Relaxed structures: Sn3Si5Ge8

In Sn3Si5Ge8, one Si atom in 10 (site 3 of 5) was replaced by B, Al or Ga. All runs used one cell of 32 atoms, in which the atoms and the lattice relaxed.

Sn3Si5Ge8 (Pm), relaxed in r2SCAN+rVV10:
{"group": "Pm", "cell": {"a": 7.034, "b": 4.055, "c": 13.502, "beta": 99.95}, "sites": [["Ge", "1a", 0.0564, 0, 0.1739], ["Ge", "1a", 0.3153, 0, 0.9456], ["Ge", "1a", 0.5799, 0, 0.6874], ["Ge", "1a", 0.8156, 0, 0.4471], ["Ge", "1b", 0.0423, 0.5, 0.683], ["Ge", "1b", 0.317, 0.5, 0.4513], ["Ge", "1b", 0.5595, 0.5, 0.1752], ["Ge", "1b", 0.8121, 0.5, 0.9334], ["Si", "1a", 0.5056, 0, 0.5065], ["Si", "1a", 0.9966, 0, 0.9944], ["Si", "1b", 0.5015, 0.5, 0.9968], ["Si", "1b", 0.7502, 0.5, 0.7498], ["Si", "1b", 0.9977, 0.5, 0.504], ["Sn", "1a", 0.2502, 0, 0.7501], ["Sn", "1a", 0.7501, 0, 0.2506], ["Sn", "1b", 0.25, 0.5, 0.2509]]}

B substituting for Si (site 3 of 5) in Sn3Si5Ge8 (Pm), 1 in 10, relaxed in r2SCAN:
32
Lattice="0 -8.0239 0 -6.9859 -4.012 -0.002 2.3248 4.012 -13.3154" pbc="T T T"
Ge -4.664 -8.024 -11.027
Ge -1.163 -6.03 -11.001
Ge -4.675 -4.012 -10.982
Ge -1.163 -1.994 -11.001
Sn -3.486 -6.034 -9.882
Sn 0.001 -4.012 -9.939
Sn -3.486 -1.99 -9.882
Sn -0.013 0 -9.874
Ge 0 -4.012 -7.323
Ge -3.386 -6.192 -7.203
Ge -3.386 -1.832 -7.203
Ge -0.199 0 -7.247
Si -5.826 -6.003 -6.618
Si -2.321 -4.012 -6.59
Si -5.826 -2.021 -6.618
B -2.296 -8.024 -6.547
Ge -2.216 -8.024 -4.41
Ge -5.97 -10.013 -4.244
Ge -5.97 -6.035 -4.244
Ge -2.198 -4.012 -4.193
Sn -4.601 -8.024 -3.355
Si -1.192 -6.053 -3.383
Si -1.192 -1.971 -3.383
Sn -4.651 -4.012 -3.349
Ge -1.171 -6.028 -0.93
Ge -1.171 -1.996 -0.93
Ge -4.664 -4.012 -0.75
Ge -4.662 -8.024 -0.75
Si -3.475 -6.018 -0.053
Si -0.024 -4.012 -0.081
Si -3.475 -2.006 -0.053
Si -0.019 0 -0.09

B substituting for Si (site 3 of 5) in Sn3Si5Ge8 (Pm), 1 in 10, relaxed in PBEsol:
32
Lattice="0 -8.0005 0 -6.9693 -4.0002 -0.0016 2.32 4.0002 -13.2998" pbc="T T T"
Ge -4.655 -8 -11.016
Ge -1.159 -6.017 -10.99
Ge -4.662 -4 -10.968
Ge -1.159 -1.984 -10.99
Sn -3.476 -6.018 -9.861
Sn -0.001 -4 -9.922
Sn -3.476 -1.982 -9.861
Sn -0.009 0 -9.848
Ge 0.001 -4 -7.31
Ge -3.372 -6.183 -7.187
Ge -3.372 -1.817 -7.187
Ge -0.206 0 -7.227
Si -5.807 -5.983 -6.615
Si -2.318 -4 -6.587
Si -5.807 -2.017 -6.615
B -2.291 -8 -6.543
Ge -2.208 -8 -4.418
Ge -5.958 -9.979 -4.242
Ge -5.958 -6.022 -4.242
Ge -2.191 -4 -4.192
Si -1.194 -6.039 -3.379
Si -1.194 -1.961 -3.379
Sn -4.581 -8 -3.346
Sn -4.64 -4 -3.348
Ge -1.17 -6.011 -0.933
Ge -1.17 -1.989 -0.933
Ge -4.655 -4 -0.753
Ge -4.653 -8 -0.744
Si -3.466 -5.999 -0.057
Si -0.029 -4 -0.083
Si -3.466 -2.001 -0.057
Si -0.021 0 -0.093

B substituting for Si (site 3 of 5) in Sn3Si5Ge8 (Pm), 1 in 10, relaxed in r2SCAN+rVV10:
32
Lattice="0 -7.9923 0 -6.966 -3.9962 -0.0032 2.3159 3.9962 -13.2769" pbc="T T T"
Ge -4.656 -7.992 -10.996
Ge -1.162 -6.009 -10.97
Ge -4.661 -3.996 -10.951
Ge -1.162 -1.983 -10.97
Sn -3.477 -6.012 -9.851
Sn -0.004 -3.996 -9.909
Sn -3.477 -1.981 -9.851
Sn -0.01 0 -9.842
Ge -0.002 -3.996 -7.302
Ge -3.377 -6.169 -7.183
Ge -3.377 -1.823 -7.183
Ge -0.2 0 -7.225
Si -5.808 -5.979 -6.603
Si -2.316 -3.996 -6.574
Si -5.808 -2.014 -6.603
B -2.29 -7.992 -6.53
Ge -2.21 -7.992 -4.4
Ge -5.955 -9.972 -4.234
Ge -5.955 -6.012 -4.234
Ge -2.194 -3.996 -4.182
Si -1.19 -6.03 -3.372
Si -1.19 -1.962 -3.372
Sn -4.585 -7.992 -3.344
Sn -4.637 -3.996 -3.339
Ge -1.168 -6.004 -0.928
Ge -1.168 -1.988 -0.928
Ge -4.65 -7.992 -0.747
Ge -4.652 -3.996 -0.749
Si -3.465 -5.994 -0.055
Si -0.026 -3.996 -0.081
Si -3.465 -1.998 -0.055
Si -0.02 0 -0.089

Al substituting for Si (site 3 of 5) in Sn3Si5Ge8 (Pm), 1 in 10, relaxed in r2SCAN:
32
Lattice="0 -8.1292 0 -7.0647 -4.0646 -0.0096 2.3368 4.0646 -13.3947" pbc="T T T"
Ge -4.732 -8.129 -11.08
Ge -1.191 -6.109 -11.06
Ge -4.727 -4.065 -11.115
Ge -1.191 -2.02 -11.06
Sn -3.559 -6.081 -9.998
Sn -0.02 -4.065 -10.018
Sn -3.559 -2.048 -9.998
Sn 0.016 0 -10.006
Ge -0.022 -4.065 -7.385
Ge -0.012 0 -7.393
Ge -3.563 -6.083 -7.338
Ge -3.563 -2.046 -7.338
Si 1.148 -2.003 -6.67
Si 1.148 2.003 -6.67
Al -2.358 -8.129 -6.623
Si -2.38 -4.065 -6.638
Ge -6.028 -10.152 -4.275
Ge -6.028 -6.106 -4.275
Ge -2.207 -8.129 -4.162
Ge -2.235 -4.065 -4.207
Sn -4.683 -8.129 -3.361
Sn -4.712 -4.065 -3.371
Si -1.177 -6.098 -3.342
Si -1.177 -2.031 -3.342
Ge -1.162 -6.087 -0.896
Ge -1.162 -2.042 -0.896
Ge -4.711 -4.065 -0.752
Ge -4.712 -8.129 -0.747
Si -3.511 -6.096 -0.052
Si -0.004 -4.065 -0.082
Si -3.511 -2.034 -0.052
Si -0.009 0 -0.075

Al substituting for Si (site 3 of 5) in Sn3Si5Ge8 (Pm), 1 in 10, relaxed in PBEsol:
32
Lattice="0 -8.113 0 -7.0516 -4.0565 -0.0101 2.3317 4.0565 -13.3764" pbc="T T T"
Ge -4.721 -8.113 -11.067
Ge -4.72 -4.057 -11.104
Ge -1.191 -6.097 -11.047
Ge -1.191 -2.016 -11.047
Sn -3.554 -6.067 -9.978
Sn -0.019 -4.057 -10
Sn -3.554 -2.046 -9.978
Sn 0.014 0 -9.987
Ge -0.023 -4.057 -7.371
Ge -0.015 0 -7.379
Ge -3.558 -6.071 -7.323
Ge -3.558 -2.042 -7.323
Si 1.145 -2 -6.664
Si 1.145 2 -6.664
Al -2.356 -8.113 -6.616
Si -2.375 -4.057 -6.63
Ge -6.019 -10.13 -4.272
Ge -6.019 -6.096 -4.272
Ge -2.197 -8.113 -4.158
Ge -2.229 -4.056 -4.203
Sn -4.67 -8.113 -3.357
Sn -4.703 -4.057 -3.369
Si -1.177 -6.084 -3.335
Si -1.177 -2.029 -3.335
Ge -1.159 -6.075 -0.894
Ge -1.159 -2.038 -0.894
Ge -4.702 -4.057 -0.753
Ge -4.702 -8.113 -0.747
Si -3.502 -6.083 -0.057
Si -0.004 -4.057 -0.087
Si -3.502 -2.03 -0.057
Si -0.01 0 -0.079

Al substituting for Si (site 3 of 5) in Sn3Si5Ge8 (Pm), 1 in 10, relaxed in r2SCAN+rVV10:
32
Lattice="0 -8.1014 0 -7.0432 -4.0507 -0.0099 2.3292 4.0507 -13.3514" pbc="T T T"
Ge -4.717 -4.051 -11.08
Ge -4.714 -8.101 -11.045
Ge -1.189 -6.085 -11.024
Ge -1.189 -2.016 -11.024
Sn -3.549 -6.058 -9.963
Sn -0.016 -4.051 -9.983
Sn -3.549 -2.043 -9.963
Sn 0.011 0 -9.972
Ge -0.022 -4.051 -7.36
Ge -0.013 0 -7.369
Ge -3.553 -6.062 -7.313
Ge -3.553 -2.039 -7.313
Si 1.145 -1.997 -6.651
Si 1.145 1.997 -6.651
Al -2.351 -8.101 -6.603
Si -2.372 -4.051 -6.618
Ge -6.011 -10.118 -4.261
Ge -6.011 -6.085 -4.261
Ge -2.228 -4.051 -4.194
Ge -2.2 -8.101 -4.148
Sn -4.668 -8.101 -3.351
Sn -4.697 -4.051 -3.361
Si -1.174 -6.077 -3.331
Si -1.174 -2.024 -3.331
Ge -1.158 -6.066 -0.892
Ge -1.158 -2.035 -0.892
Ge -4.697 -8.101 -0.745
Ge -4.696 -4.051 -0.75
Si -3.499 -6.075 -0.053
Si -0.004 -4.051 -0.084
Si -3.499 -2.027 -0.053
Si -0.009 0 -0.076

Ga substituting for Si (site 3 of 5) in Sn3Si5Ge8 (Pm), 1 in 10, relaxed in r2SCAN:
32
Lattice="0 -8.1216 0 -7.0578 -4.0608 -0.0081 2.3374 4.0608 -13.3923" pbc="T T T"
Ge -4.723 -8.122 -11.078
Ge -1.187 -6.102 -11.057
Ge -4.724 -4.061 -11.11
Ge -1.187 -2.02 -11.057
Sn -3.552 -6.076 -9.994
Sn -0.015 -4.061 -10.015
Sn -3.552 -2.045 -9.994
Sn 0.013 0 -10
Ge -0.018 -4.061 -7.383
Ge -0.017 0 -7.386
Ge -3.547 -6.09 -7.332
Ge -3.547 -2.032 -7.332
Si 1.152 -2.006 -6.665
Si 1.152 2.006 -6.665
Ga -2.348 -8.122 -6.622
Si -2.37 -4.061 -6.633
Ge -6.023 -10.143 -4.271
Ge -6.023 -6.1 -4.271
Ge -2.213 -8.122 -4.179
Ge -2.232 -4.061 -4.206
Sn -4.681 -8.122 -3.357
Sn -4.707 -4.061 -3.368
Si -1.179 -6.095 -3.346
Si -1.179 -2.026 -3.346
Ge -1.164 -6.084 -0.899
Ge -1.164 -2.038 -0.899
Ge -4.707 -4.061 -0.75
Ge -4.709 -8.122 -0.745
Si -3.508 -6.09 -0.05
Si -0.007 -4.061 -0.084
Si -3.508 -2.031 -0.05
Si -0.01 0 -0.076

Ga substituting for Si (site 3 of 5) in Sn3Si5Ge8 (Pm), 1 in 10, relaxed in PBEsol:
32
Lattice="0 -8.1047 0 -7.0447 -4.0524 -0.0083 2.3327 4.0524 -13.3756" pbc="T T T"
Ge -4.713 -8.105 -11.066
Ge -4.717 -4.052 -11.1
Ge -1.187 -6.09 -11.045
Ge -1.187 -2.015 -11.045
Sn -3.547 -6.061 -9.975
Sn -0.014 -4.052 -9.998
Sn -3.547 -2.043 -9.975
Sn 0.013 0 -9.981
Ge -0.017 -4.052 -7.37
Ge -0.019 0 -7.372
Ge -3.539 -6.078 -7.318
Ge -3.539 -2.026 -7.318
Si 1.15 -2.002 -6.66
Si 1.15 2.002 -6.66
Ga -2.344 -8.105 -6.615
Si -2.365 -4.052 -6.627
Ge -6.014 -10.121 -4.268
Ge -6.014 -6.089 -4.268
Ge -2.206 -8.105 -4.177
Ge -2.225 -4.052 -4.203
Sn -4.67 -8.105 -3.352
Sn -4.697 -4.052 -3.366
Si -1.179 -6.082 -3.34
Si -1.179 -2.023 -3.34
Ge -1.161 -6.071 -0.898
Ge -1.161 -2.033 -0.898
Ge -4.698 -4.052 -0.751
Ge -4.699 -8.105 -0.743
Si -3.5 -6.077 -0.055
Si -0.008 -4.052 -0.089
Si -3.5 -2.027 -0.055
Si -0.011 0 -0.08

Ga substituting for Si (site 3 of 5) in Sn3Si5Ge8 (Pm), 1 in 10, relaxed in r2SCAN+rVV10:
32
Lattice="0 -8.0928 0 -7.0353 -4.0464 -0.0081 2.33 4.0464 -13.348" pbc="T T T"
Ge -4.706 -4.046 -11.072
Ge -4.712 -8.093 -11.042
Ge -1.184 -6.083 -11.02
Ge -1.184 -2.01 -11.02
Sn -3.541 -6.057 -9.958
Sn -0.018 -4.046 -9.981
Sn -3.541 -2.036 -9.958
Sn 0.017 0 -9.964
Ge -0.018 -4.046 -7.359
Ge -0.018 0 -7.36
Ge -3.535 -6.069 -7.306
Ge -3.535 -2.024 -7.306
Ga -2.341 -8.093 -6.601
Si -2.362 -4.046 -6.612
Si 1.148 -1.999 -6.645
Si 1.148 1.999 -6.645
Ge -6.004 -10.106 -4.257
Ge -6.004 -6.079 -4.257
Ge -2.205 -8.093 -4.166
Ge -2.225 -4.046 -4.192
Sn -4.692 -4.046 -3.358
Sn -4.663 -8.093 -3.346
Si -1.176 -6.073 -3.335
Si -1.176 -2.02 -3.335
Ge -1.16 -6.062 -0.896
Ge -1.16 -2.031 -0.896
Ge -4.693 -8.093 -0.741
Ge -4.692 -4.046 -0.748
Si -3.496 -6.068 -0.052
Si -0.007 -4.046 -0.085
Si -3.496 -2.024 -0.052
Si -0.011 0 -0.078
